Relaxed structures: Ba2SrO3

The amount of La in Ba2SrO3 was varied, by putting it in place of one Ba atom in cells of 24 and 12 atoms. In each cell the atoms and the lattice relaxed.

La substituting for Ba in Ba2SrO3 (P-3m1), 12.5% La, spin-polarized, relaxed in PBE (VASP):
{"group": "P3m1", "cell": {"a": 7.68, "c": 9.451}, "sites": [["Ba", "1b", "1/3", "2/3", 0.1786], ["Ba", "3d", 0.0002, 0.5001, 0.8274], ["Ba", "3d", 0.3312, 0.1656, 0.1702], ["La", "1a", 0, 0, 0.8272], ["O", "1a", 0, 0, 0.3494], ["O", "1b", "1/3", "2/3", 0.6507], ["O", "1c", "2/3", "1/3", 0.0021], ["O", "3d", 0.1518, 0.3037, 0.9824], ["O", "3d", 0.3069, 0.1535, 0.6657], ["O", "3d", 0.5009, 0.0018, 0.3515], ["Sr", "1c", "2/3", "1/3", 0.4938], ["Sr", "3d", 0.1655, 0.331, 0.5021]]}

La substituting for Ba in Ba2SrO3 (P-3m1), 25% La, spin-polarized, relaxed in PBE (VASP):
12
Lattice="1.8978 -3.2871 0 1.8978 3.2871 0 0 0 18.9074" pbc="T T T"
O 0 0 0.068
Ba 1.898 1.096 1.646
O 1.898 -1.096 3.522
Sr 0 0 4.777
O 1.898 1.096 6.496
La 1.898 -1.096 7.839
O 0 0 9.034
Ba 1.898 1.096 11.016
O 1.898 -1.096 12.645
Sr 0 0 14.12
O 1.898 1.096 15.579
Ba 1.898 -1.096 17.251
